Relaxed structures: In4Sn3Pb

In In4Sn3Pb, every In atom was replaced by Ga or Cd. Each began in the structure of In4Sn3Pb, and the atoms and the lattice relaxed within its symmetry.

Cd4Sn3Pb (I-42m), held on the lattice of In4Sn3Pb, relaxed in PBEsol:
{"group": "I-42m", "cell": {"a": 8.279, "c": 6.323}, "sites": [["Cd", "8i", 0.2451, 0.2451, 0.7899], ["Pb", "2b", 0, 0, 0.5], ["Sn", "2a", 0, 0, 0], ["Sn", "4d", 0, 0.5, 0.25]]}
